Relaxed structures: TiSi

Films of TiSi with (001) faces were cut to different thicknesses. Each has the bulk's composition, and bare surfaces. The in-plane lattice was held at the bulk's, and all atoms relaxed.

The (001) surface of TiSi (Pnma), 7.4 Å film, relaxed in PBEsol (VASP):
12
Lattice="6.4548 0 0 0 3.6217 0 0 0 19.4172" pbc="T T F"
Si 0.206 0.905 6.423
Ti 2.1 2.716 6.719
Ti 4.296 0.905 7.851
Si 6.148 2.716 7.867
Si 2.933 2.716 9.016
Ti 1.121 0.905 9.079
Ti 5.333 2.716 10.338
Si 3.522 0.905 10.401
Si 0.306 0.905 11.551
Ti 2.159 2.716 11.566
Ti 4.355 0.905 12.698
Si 6.249 2.716 12.994
